Crystal record: Sc2PbHfO6 (Pmn21)

Sc2PbHfO6 was modelled from Sc2PbZrO6 (Pmn21; itself made from GdScO3 by substitution) by replacing Zr by Hf.

Method
VASP relaxed the cell in PBE, with PBE PAW potentials (O, Sc_sv, Hf_pv, Pb_d), a 520 eV cutoff, Gaussian smearing of 0.02 eV. That geometry also served for the hybrid HSE06 (VASP). A copy was also relaxed with the machine-learned potential MACE-MPA-0.

Computing times, on virtual CPUs of a shared server
Method | k-points | One run
PBE (VASP) | 3×3×4 | 3.6 min on 4 CPUs
r2SCAN (VASP) | 3×3×4 | 3.2 min on 12 CPUs
HSE06 (VASP) | 2×2×2 | 9.3 min on 16 CPUs
MACE-MPA-0 | n/a | under 1 s on 1 CPU
One run is the wall time to compute the 20-atom cell from scratch, at fixed geometry with those k-points, plus any analysis of its bands, orbitals and charges, which differs between methods.

Spin-orbit coupling is left out of the properties listed below, though the crystal holds Pb.

Structure
The crystal is orthorhombic (Pmn21). Its primitive cell in extended XYZ format, in Å:
20
Lattice="7.965 0 0 0 5.8188 0 0 0 5.502" pbc="T T T"
O 1.415 0.454 3.647
O 2.568 5.365 0.896
O 6.536 2.961 4.211
O 5.412 2.858 1.46
O 2.553 2.858 1.46
O 1.429 2.961 4.211
O 5.397 5.365 0.896
O 6.55 0.454 3.647
O 3.982 1.887 5.018
O 0 3.932 2.267
O 3.982 4.455 3.744
O 0 1.364 0.993
Sc 1.989 1.393 0.03
Sc 1.994 4.426 2.781
Sc 5.971 4.426 2.781
Sc 5.976 1.393 0.03
Hf 0 1.871 2.986
Hf 3.982 3.948 0.235
Pb 0 4.501 5.487
Pb 3.982 1.318 2.736

Properties
Property | Method and value
Band gap (eV) | PBE gives 3.15, HSE06 gives 4.44
Formation energy (eV/atom) | PBE gives −2.987, MACE-MPA-0 gives −3.129
Volume per atom (Å³) | PBE gives 12.75, MACE-MPA-0 gives 12.75
Bulk modulus (GPa) | MACE-MPA-0 gives 151

In PBE the gap is direct; the valence edge is mainly O p.

Stability
At 0 K, MACE-MPA-0 finds no imaginary vibration in a supercell of 80 atoms.